Relaxed structures: In2Ga3Sb5

One point defect at a time was put into In2Ga3Sb5: In-on-Ga antisite (site 1 of 2); In vacancy. The perfect cell has 30 atoms. Its lattice was held, and the atoms relaxed.

A neutral In-on-Ga antisite (site 1 of 2) in In2Ga3Sb5 (C2), 30-atom cell, relaxed in r2SCAN:
30
Lattice="7.0421 0 7.0146 7.0631 0 -7.0357 -0.0105 9.4545 7.0251" pbc="T T T"
Ga 8.417 1.89 -4.22
Sb 3.641 0.191 -3.478
Sb 7.703 0.401 -2.129
Sb 12.101 0.328 -0.789
Sb 5.045 3.469 -0.781
Ga 7.051 1.921 -0.036
Ga 7.021 8.207 0.026
Sb 1.977 0.315 0.765
Sb 9.061 3.451 0.779
In 11.335 1.909 1.417
In 4.279 5.024 1.431
Sb 6.328 0.476 2.072
Sb 13.507 3.57 2.103
Sb 6.431 6.708 2.146
Ga 8.408 5.042 2.804
Sb 3.496 3.302 3.52
Sb 10.58 6.432 3.465
Ga 5.651 1.91 4.196
Ga 12.716 5.029 4.191
Ga 5.729 8.193 4.233
Sb 7.65 3.534 4.866
Sb 0.563 6.644 5.002
In 9.876 8.191 5.541
In 9.839 1.899 5.601
In 2.786 5.03 5.624
Sb 5.044 6.611 6.248
Ga 7.044 5.027 6.985
Sb 9.089 6.544 7.671
In 4.211 8.191 8.42
In 8.396 8.194 9.82

A neutral In-on-Ga antisite (site 1 of 2) in In2Ga3Sb5 (C2), 30-atom cell, relaxed in PBE:
30
Lattice="7.1355 0 7.1064 7.1566 0 -7.1275 -0.0105 9.5762 7.117" pbc="T T T"
Ga 8.53 1.916 -4.276
Sb 3.686 0.198 -3.524
Sb 7.806 0.403 -2.158
Sb 12.259 0.331 -0.797
Sb 5.11 3.513 -0.789
Ga 7.145 1.944 -0.035
Ga 7.115 8.312 0.025
Sb 2.006 0.319 0.773
Sb 9.184 3.496 0.786
In 11.483 1.933 1.434
In 4.333 5.089 1.448
Sb 6.413 0.478 2.102
Sb 13.683 3.613 2.131
Sb 6.514 6.791 2.173
Ga 8.521 5.108 2.841
Sb 10.719 6.52 3.512
Sb 3.544 3.348 3.565
Ga 12.883 5.094 4.246
Ga 5.726 1.935 4.252
Ga 5.802 8.299 4.287
Sb 7.755 3.578 4.931
Sb 0.574 6.727 5.065
In 10.006 8.298 5.616
In 9.97 1.923 5.675
In 2.825 5.095 5.698
Sb 5.108 6.697 6.332
Ga 7.136 5.093 7.077
Sb 9.21 6.63 7.772
In 4.266 8.298 8.531
In 8.509 8.3 9.95

A neutral In vacancy in In2Ga3Sb5 (C2), 30-atom cell, relaxed in r2SCAN:
29
Lattice="7.0421 0 7.0146 7.0631 0 -7.0357 -0.0105 9.4545 7.0251" pbc="T T T"
Sb 3.492 0.33 -3.211
Sb 7.687 0.382 -2.175
Sb 4.83 3.25 -0.936
Sb 12.086 0.307 -0.754
Ga 6.993 1.957 -0.064
Ga 7.099 8.239 0.01
Sb 2.034 0.505 0.488
Sb 9.05 3.462 0.758
In 4.262 4.936 1.314
In 11.278 1.844 1.511
Sb 6.432 0.434 2.118
Sb 13.492 3.558 2.11
Sb 6.431 6.659 2.109
Ga 1.385 1.843 2.724
Ga 8.414 4.965 2.89
Sb 10.569 6.453 3.444
Sb 3.526 3.275 3.503
Ga 12.706 4.996 4.22
Ga 5.636 8.229 4.166
Ga 5.731 1.943 4.255
Sb 0.587 6.704 4.915
Sb 7.842 3.392 5.025
In 2.796 5.049 5.588
In 9.844 8.164 5.581
Sb 5.067 6.624 6.225
Ga 7.082 5.034 7.014
Sb 9.082 6.644 7.843
In 4.196 8.282 8.372
Ga 8.434 8.285 9.908

A neutral In vacancy in In2Ga3Sb5 (C2), 30-atom cell, relaxed in PBE:
29
Lattice="7.1355 0 7.1064 7.1566 0 -7.1275 -0.0105 9.5762 7.117" pbc="T T T"
Sb 3.524 0.346 -3.223
Sb 7.792 0.39 -2.203
Sb 4.875 3.286 -0.947
Sb 12.244 0.311 -0.756
Ga 7.079 1.99 -0.067
Ga 7.199 8.349 0.011
Sb 2.078 0.52 0.467
Sb 9.174 3.504 0.769
In 4.323 5.001 1.332
In 11.422 1.859 1.546
Sb 6.515 0.439 2.145
Sb 13.668 3.597 2.14
Sb 6.515 6.748 2.136
Ga 1.412 1.861 2.747
Ga 8.525 5.03 2.928
Sb 3.574 3.321 3.548
Sb 10.709 6.54 3.488
Ga 5.708 8.344 4.217
Ga 5.807 1.969 4.314
Ga 12.87 5.056 4.279
Sb 0.596 6.789 4.98
Sb 7.956 3.429 5.093
In 2.832 5.114 5.662
In 9.974 8.269 5.655
Sb 5.135 6.708 6.3
Ga 7.176 5.094 7.107
Sb 9.204 6.726 7.943
In 4.256 8.385 8.476
Ga 8.548 8.391 10.034
